Relaxed structures: Ga3As2Sb

One point defect at a time was put into Ga3As2Sb: Ga vacancy (site 2 of 3); Ga-on-As antisite (site 1 of 3); As vacancy (site 3 of 3). The perfect cell has 24 atoms. Its lattice was held, and the atoms relaxed.

A neutral Ga vacancy (site 2 of 3) in Ga3As2Sb (P-4m2), 24-atom cell, relaxed in r2SCAN (VASP):
23
Lattice="4.1229 4.1229 0 -4.1229 4.1229 0 0 -4.1229 17.451" pbc="T T T"
Ga -2.061 4.123 1.238
Ga 2.061 4.123 1.238
Sb 0 -0.005 2.899
Sb 0 4.128 2.899
Ga 0 2.061 4.511
Ga 0 6.184 4.528
As -2.054 2.061 5.927
As 2.054 2.061 5.927
Ga -2.061 4.123 7.333
Ga 2.061 4.123 7.333
As 0 -0.02 8.734
As 0 4.142 8.734
Ga 0 2.061 10.083
Ga 0 -2.061 10.185
As -1.998 2.061 11.538
As 1.998 2.061 11.538
Ga -2.061 0 12.953
Ga 2.061 0 12.953
Sb 0 -0.511 14.61
Sb 0 4.634 14.61
Ga 0 2.061 16.454
As -1.871 -2.061 17.288
As 1.871 -2.061 17.288

A neutral Ga vacancy (site 2 of 3) in Ga3As2Sb (P-4m2), 24-atom cell, relaxed in PBEsol (VASP):
23
Lattice="4.1144 4.1144 0 -4.1144 4.1144 0 0 -4.1144 17.4277" pbc="T T T"
Ga -2.057 4.114 1.2
Ga 2.057 4.114 1.2
Sb 0 -0.015 2.861
Sb 0 4.129 2.861
Ga 0 2.057 4.471
Ga 0 6.172 4.511
As -2.045 2.057 5.904
As 2.045 2.057 5.904
Ga -2.057 4.114 7.32
Ga 2.057 4.114 7.32
As 0 -0.023 8.731
As 0 4.137 8.731
Ga 0 2.057 10.085
Ga 0 -2.057 10.198
As -1.995 2.057 11.557
As 1.995 2.057 11.557
Ga -2.057 0 12.981
Ga 2.057 0 12.981
Sb 0 -0.519 14.657
Sb 0 4.634 14.657
Ga 0 2.057 16.416
As -1.824 -2.057 17.208
As 1.824 -2.057 17.208

A neutral Ga-on-As antisite (site 1 of 3) in Ga3As2Sb (P-4m2), 24-atom cell, relaxed in r2SCAN (VASP):
{"group": "I-42m", "cell": {"a": 5.831, "c": 34.902}, "sites": [["As", "2b", 0, 0, 0.5], ["As", "4d", 0, 0.5, 0.25], ["As", "4e", 0, 0, 0.1716], ["As", "4e", 0, 0, 0.3293], ["Ga", "2a", 0, 0, 0], ["Ga", "8i", 0.2484, 0.2484, 0.1316], ["Ga", "8i", 0.2492, 0.2492, 0.2893], ["Ga", "8i", 0.2494, 0.2494, 0.4609], ["Sb", "8h", 0, 0.5, 0.0853]]}

A neutral Ga-on-As antisite (site 1 of 3) in Ga3As2Sb (P-4m2), 24-atom cell, relaxed in PBEsol (VASP):
{"group": "I-42m", "cell": {"a": 5.819, "c": 34.855}, "sites": [["As", "2b", 0, 0, 0.5], ["As", "4d", 0, 0.5, 0.25], ["As", "4e", 0, 0, 0.1716], ["As", "4e", 0, 0, 0.3296], ["Ga", "2a", 0, 0, 0], ["Ga", "8i", 0.248, 0.248, 0.1315], ["Ga", "8i", 0.2488, 0.2488, 0.2894], ["Ga", "8i", 0.2497, 0.2497, 0.461], ["Sb", "8h", 0, 0.5, 0.0852]]}

A neutral As vacancy (site 3 of 3) in Ga3As2Sb (P-4m2), 24-atom cell, relaxed in r2SCAN (VASP):
23
Lattice="4.1229 4.1229 0 -4.1229 4.1229 0 0 -4.1229 17.451" pbc="T T T"
As -2.033 2.072 -0.001
As -2.033 6.172 -0.001
Ga -2.095 4.122 1.439
Ga 2.032 4.122 1.398
Sb -0.037 4.122 3.047
Sb -0.081 -0.001 3.059
Ga -0.158 2.066 4.689
Ga -0.158 6.178 4.689
As 1.887 1.898 6.14
As -2.235 2.224 6.14
Ga 1.431 4.122 6.947
Ga 1.447 -0.001 8.129
As -0.169 4.122 8.729
Ga 0.323 -1.973 9.882
Ga 0.323 1.972 9.882
As -1.773 2.004 11.337
As 2.35 2.118 11.337
Ga 2.282 -0.001 12.71
Ga -1.912 -0.001 12.807
Sb 0.18 -0.001 14.375
Sb 0.133 4.122 14.42
Ga 0.053 -2.046 16.025
Ga 0.053 2.045 16.025

A neutral As vacancy (site 3 of 3) in Ga3As2Sb (P-4m2), 24-atom cell, relaxed in PBEsol (VASP):
23
Lattice="4.1144 4.1144 0 -4.1144 4.1144 0 0 -4.1144 17.4277" pbc="T T T"
As -2.032 2.074 0
As -2.032 6.154 0
Ga 2.037 4.114 1.392
Ga -2.093 4.114 1.456
Sb -0.085 -0.001 3.073
Sb -0.022 4.114 3.052
Ga -0.145 2.068 4.704
Ga -0.145 6.159 4.704
As 1.896 1.87 6.156
As -2.218 2.243 6.156
Ga 1.424 4.114 6.93
Ga 1.421 -0.001 8.139
As -0.186 4.114 8.714
Ga 0.327 -1.953 9.846
Ga 0.327 1.952 9.846
As -1.762 1.998 11.304
As 2.352 2.116 11.304
Ga 2.277 -0.001 12.671
Ga -1.925 -0.001 12.782
Sb 0.178 -0.001 14.337
Sb 0.119 4.114 14.398
Ga 0.047 -2.035 15.998
Ga 0.047 2.034 15.998
